Cubic LaAgCu4 from first principles

This crystal was derived from LaAuCu4 (F-43m) by replacing Au by Ag.

Method
The geometry is from r2SCAN (500 eV cutoff) under symmetry constraints. Values from the hybrid HSE06 follow a separate relaxation.

Computing times, on virtual CPUs of a shared AMD EPYC server
Method | k-points | One run
r2SCAN | 9×9×9 | 38 s on 1 CPU
r2SCAN+SOC | 9×9×9 | 95 s on 1 CPU
HSE06 | 7×7×7 | 90 s on 6 CPUs
One run is the wall time to compute the 6-atom cell from scratch, at fixed geometry with those k-points, plus any analysis of its bands, orbitals and charges, which differs between methods.

The plasma energy is the unscreened one, from the bands' slopes on the Fermi surface, which was sampled on a fine grid of its own, and not on the k-mesh. It is not the plasmon's energy, which is shifted by transitions between bands. Among metals that have been measured, Drude fits to optical data mostly come within 10% of such values for simple and noble metals. They are up to about 40% lower for transition metals and their compounds, and lower still for strongly correlated ones. The resistivity is only the part that phonons cause in a perfect, ordered crystal, by the Boltzmann equation with harmonic phonons and no thermal expansion. In tests, half of 74 compounds measured 1.1 to 2 times r2SCAN's value, or 1.2 to 2.1 times PBEsol's, in part from their defects. A quarter measured more, carbides often several times as much, and a few about a third less than was computed. HSE06 tends to make a metal's bands too wide and its moments too large, so a GGA is often nearer to measurement.

Structure
{"space_group": "F-43m (No. 216)", "abc_angstrom": [7.256, 7.256, 7.256], "angles": [90, 90, 90], "sites": [["Cu", "16e", 0.1226, 0.1226, 0.6226], ["La", "4a", 0, 0, 0], ["Ag", "4c", 0.25, 0.25, 0.25]]}

Stability
At 0 K, r2SCAN finds no imaginary vibration in a supercell of 48 atoms.

Properties
Method | Formation energy (eV/atom) | Volume per atom (Å³) | Resistivity from phonons at 300 K (mean over directions), in μΩ cm | Drude plasma energy (mean over directions), in eV
r2SCAN | −0.150 | 15.92 | 27.6 | 3.51
HSE06 | −0.179 | 16.47 | n/a | n/a

It has no band gap in r2SCAN. It has none in HSE06 either.